Computed properties of V6AlGa (P-4m2)

V6AlGa was derived from V3Al (Pm-3n) by making a 2 + 2 superlattice of Al and Ga (001) planes.

PBEsol: plane-wave DFT (GPAW), gave the structure
PET-OMat-S: machine-learned potential, relaxed for itself

Computing times, on virtual CPUs of a shared Intel Xeon server
Method | k-points | One run
PBEsol (GPAW) | 6×6×3 | 5.4 min on 8 CPUs
PET-OMat-S | n/a | under 1 s on 1 CPU
One run is the wall time to compute the 16-atom cell from scratch, at fixed geometry with those k-points, plus any analysis of its bands, orbitals and charges, which differs between methods.

In a related crystal, the spin moment per atom still moved on a denser k-mesh. The density of states is a broadened average over interpolated bands, and can be 20% or more from the value at the Fermi level itself. The spins were started parallel, and another order may lie lower.

The crystal is tetragonal, P-4m2 (No. 115), with a = 4.773 Å, c = 9.419 Å. Its sites are Ga 2g (0, 1/2, 0.125); Al 2g (1/2, 0, 0.375); V 4j (0.248, 0, 0.125), 4j (0, 0.243, 0.375), 2f (1/2, 1/2, 0.249), 1b (1/2, 1/2, 0), 1c (1/2, 1/2, 1/2).

At 0 K, PET-OMat-S finds it unstable, with imaginary vibration at the zone centre (down to 31i cm⁻¹).

Property | PBEsol | PET-OMat-S
Formation energy (eV/atom) | −0.163 | −0.156
Spin moment per atom (μB) | 0.11 | n/a
Volume per atom (Å³) | 13.41 | 13.80
Density of states within 0.4 eV of E_F (states/eV per atom) | 1.45 | n/a

It has no band gap in PBEsol, and the states at the Fermi level are mainly V d. r2SCAN-L in the program VASP has no result, as it failed a test of convergence. r2SCAN in the program VASP has no result, as it failed a test of convergence.